Crystal record: Ni3Ag3Sn2 (Pmm2)

The starting structure is that of Ag3Sn (Pmmn), with half of the Ag replaced by Ni in one ordered arrangement.

Structure relaxed by PBE in the program VASP. Relaxed separately: the machine-learned potential MACE-MPA-0.

Computing times, on virtual CPUs of a shared server
Method | k-points | One run
PBE (VASP) | 8×6×7 | 2.5 min on 2 CPUs
MACE-MPA-0 | n/a | under 1 s on 1 CPU
One run is the wall time to compute the 8-atom cell from scratch, at fixed geometry with those k-points, plus any analysis of its bands, orbitals and charges, which differs between methods.

The density of states is a broadened average over interpolated bands, and can be 20% or more from the value at the Fermi level itself. The properties listed below are for a state with no moment on Ni.

Formation energy (eV/atom): PBE gives 0.047, MACE-MPA-0 gives 0.042
Volume per atom (Å³): PBE gives 16.21, MACE-MPA-0 gives 16.11
Bulk modulus (GPa): MACE-MPA-0 gives 97
Density of states at E_F (states/eV per atom): PBE gives 0.61

It has no band gap in PBE, and the states at the Fermi level are mainly Ni d.

At 0 K, MACE-MPA-0 finds no imaginary vibration in a supercell of 64 atoms. In PBE it is unstable against its elements.

The crystal is orthorhombic, Pmm2 (No. 25), with a = 4.456 Å, b = 5.682 Å, c = 5.121 Å. Its sites are Ni 1b (0, 1/2, 0.328), 2h (1/2, 0.251, 0.176); Ag 1c (1/2, 0, 0.688), 2g (0, 0.262, 0.853); Sn 1a (0, 0, 0.315), 1d (1/2, 1/2, 0.609).